Relaxed structures: Fe2GeSi

Films of Fe2GeSi with (110) faces were cut to different thicknesses. Each has the bulk's composition, and bare surfaces. The in-plane lattice was held at the bulk's, and all atoms relaxed.

Fe2GeSi (P4/mmm), relaxed in PBEsol:
{"group": "P4/mmm", "cell": {"a": 2.79, "c": 5.615}, "sites": [["Fe", "2g", 0, 0, 0.2592], ["Ge", "1c", 0.5, 0.5, 0], ["Si", "1d", 0.5, 0.5, 0.5]]}

The (110) surface of Fe2GeSi (P4/mmm), 3.9 Å film, spin-polarized, relaxed in PBEsol:
8
Lattice="5.6152 0 0 0 3.9454 0 0 0 14.9723" pbc="T T F"
Ge 0 0 6.186
Si 2.808 0 6.482
Fe 1.387 1.973 6.623
Fe 4.228 1.973 6.623
Fe 1.387 0 8.349
Fe 4.228 0 8.349
Si 2.808 1.973 8.491
Ge 0 1.973 8.787

The (110) surface of Fe2GeSi (P4/mmm), 3.9 Å film, spin-polarized, relaxed in r2SCAN (doubtful):
8
Lattice="5.6139 0 0 0 3.9433 0 0 0 14.9723" pbc="T T F"
Ge 0 0 5.971
Si 2.807 0 6.19
Fe 1.47 1.972 6.678
Fe 4.144 1.972 6.678
Fe 1.47 0 8.294
Fe 4.144 0 8.294
Si 2.807 1.972 8.782
Ge 0 1.972 9.001

The (110) surface of Fe2GeSi (P4/mmm), 5.9 Å film, spin-polarized, relaxed in PBEsol:
12
Lattice="5.6152 0 0 0 3.9454 0 0 0 16.9446" pbc="T T F"
Ge 0 0 6.198
Si 2.808 0 6.542
Fe 1.431 1.973 6.573
Fe 4.184 1.973 6.573
Fe 1.422 0 8.472
Fe 4.193 0 8.472
Ge 0 1.973 8.472
Si 2.808 1.973 8.472
Si 2.808 0 10.403
Fe 1.431 1.973 10.372
Fe 4.184 1.973 10.372
Ge 0 0 10.747

The (110) surface of Fe2GeSi (P4/mmm), 5.9 Å film, spin-polarized, relaxed in r2SCAN (doubtful):
12
Lattice="5.6139 0 0 0 3.9433 0 0 0 16.9446" pbc="T T F"
Ge 0 0 5.986
Si 2.807 0 6.507
Fe 1.45 1.972 6.457
Fe 4.163 1.972 6.457
Fe 1.436 0 8.472
Fe 4.178 0 8.472
Ge 0 1.972 8.472
Si 2.807 1.972 8.472
Si 2.807 0 10.437
Fe 1.45 1.972 10.487
Fe 4.163 1.972 10.487
Ge 0 0 10.959

The (110) surface of Fe2GeSi (P4/mmm), 7.9 Å film, relaxed in PBEsol:
16
Lattice="5.6152 0 0 0 3.9454 0 0 0 18.917" pbc="T T F"
Ge 0 0 6.22
Si 2.808 0 6.545
Fe 1.444 1.973 6.593
Fe 4.171 1.973 6.593
Ge 0 1.973 8.435
Fe 1.437 0 8.521
Fe 4.179 0 8.521
Si 2.808 1.973 8.486
Si 2.808 0 10.431
Fe 1.437 1.973 10.396
Fe 4.179 1.973 10.396
Ge 0 0 10.482
Fe 1.444 0 12.324
Fe 4.171 0 12.324
Si 2.808 1.973 12.372
Ge 0 1.973 12.697

The (110) surface of Fe2GeSi (P4/mmm), 7.9 Å film, relaxed in r2SCAN:
16
Lattice="5.6139 0 0 0 3.9433 0 0 0 18.917" pbc="T T F"
Ge 0 0 6.214
Si 2.807 0 6.565
Fe 1.444 1.972 6.586
Fe 4.169 1.972 6.586
Ge 0 1.972 8.433
Fe 1.438 0 8.518
Fe 4.176 0 8.518
Si 2.807 1.972 8.488
Si 2.807 0 10.429
Fe 1.438 1.972 10.399
Fe 4.176 1.972 10.399
Ge 0 0 10.484
Fe 1.444 0 12.331
Fe 4.169 0 12.331
Si 2.807 1.972 12.352
Ge 0 1.972 12.703

The (110) surface of Fe2GeSi (P4/mmm), 9.9 Å film, relaxed in PBEsol:
20
Lattice="5.6152 0 0 0 3.9454 0 0 0 20.8893" pbc="T T F"
Ge 0 0 6.215
Si 2.808 0 6.542
Fe 1.441 1.973 6.598
Fe 4.175 1.973 6.598
Ge 0 1.973 8.44
Fe 1.445 0 8.534
Fe 4.17 0 8.534
Si 2.808 1.973 8.487
Ge 0 0 10.445
Si 2.808 0 10.445
Fe 1.443 1.973 10.445
Fe 4.172 1.973 10.445
Fe 1.445 0 12.355
Fe 4.17 0 12.355
Ge 0 1.973 12.449
Si 2.808 1.973 12.402
Si 2.808 0 14.347
Fe 1.441 1.973 14.291
Fe 4.175 1.973 14.291
Ge 0 0 14.674

The (110) surface of Fe2GeSi (P4/mmm), 9.9 Å film, relaxed in r2SCAN:
20
Lattice="5.6139 0 0 0 3.9433 0 0 0 20.8893" pbc="T T F"
Ge 0 0 6.206
Si 2.807 0 6.561
Fe 1.442 1.972 6.594
Fe 4.172 1.972 6.594
Ge 0 1.972 8.436
Fe 1.444 0 8.533
Fe 4.17 0 8.533
Si 2.807 1.972 8.488
Ge 0 0 10.445
Si 2.807 0 10.445
Fe 1.446 1.972 10.445
Fe 4.168 1.972 10.445
Fe 1.444 0 12.356
Fe 4.17 0 12.356
Si 2.807 1.972 12.401
Ge 0 1.972 12.453
Si 2.807 0 14.328
Fe 1.442 1.972 14.295
Fe 4.172 1.972 14.295
Ge 0 0 14.684
